Crystal record: Nb4PbC2 (R-3m)

This crystal was derived from Nb4GaC2 (R-3m) by replacing Ga by Pb.

Structure relaxed by r2SCAN in our DFT code. Relaxed separately: the hybrid HSE06 (our DFT code), PBEsol (our DFT code) and the machine-learned potential PET-MAD-S 1.6.

Computing times, on virtual CPUs of a shared AMD EPYC server
Method | k-points | One run
r2SCAN (our DFT code) | 14×14×14 | 2.3 min on 1 CPU
r2SCAN (VASP) | 14×14×14 | not given
PBEsol (our DFT code) | 14×14×14 | 76 s on 1 CPU
r2SCAN+rVV10 (our DFT code) | 14×14×14 | 1.8 min on 1 CPU
HSE06 (our DFT code) | 11×11×11 | 31 s on 16 CPUs
HSEsol (our DFT code) | 11×11×11 | 32 s on 16 CPUs
PET-MAD-S 1.6 | n/a | under 1 s on 1 CPU
One run is the wall time to compute the 7-atom cell from scratch, at fixed geometry with those k-points, plus any analysis of its bands, orbitals and charges, which differs between methods.

The formation energy's elemental references include diamond-cubic C. HSE06 tends to make a metal's bands too wide and its moments too large, so a GGA is often nearer to measurement. The density of states is a broadened average over interpolated bands, and can be 20% or more from the value at the Fermi level itself.

The crystal is trigonal (R-3m). Its primitive cell in extended XYZ format, in Å:
7
Lattice="1.5938 0 2.7605 -3.1876 0 0 1.5938 -12.3558 -0.9202" pbc="T T T"
C 1.594 -8.634 0.92
C -1.594 -3.722 0.92
Pb 0 0 0
Nb 0 -7.441 1.84
Nb 0 -4.915 0
Nb 0 -2.524 1.84
Nb 0 -9.832 0

Method | Formation energy (eV/atom) | Volume per atom (Å³) | Density of states at E_F (states/eV per atom) | Highest phonon at Γ (cm⁻¹)
r2SCAN | −0.440 | 15.53 | 0.64 | n/a
HSE06 | −0.471 | 15.29 | 0.54 | n/a
PBEsol | −0.410 | 15.19 | 0.64 | 639
PET-MAD-S 1.6 | −0.449 | 15.53 | n/a | 580

It has no band gap in r2SCAN, and the states at the Fermi level are mainly Nb d. It has none in HSE06 or HSEsol either.

At 0 K, PBEsol finds it unstable against strain.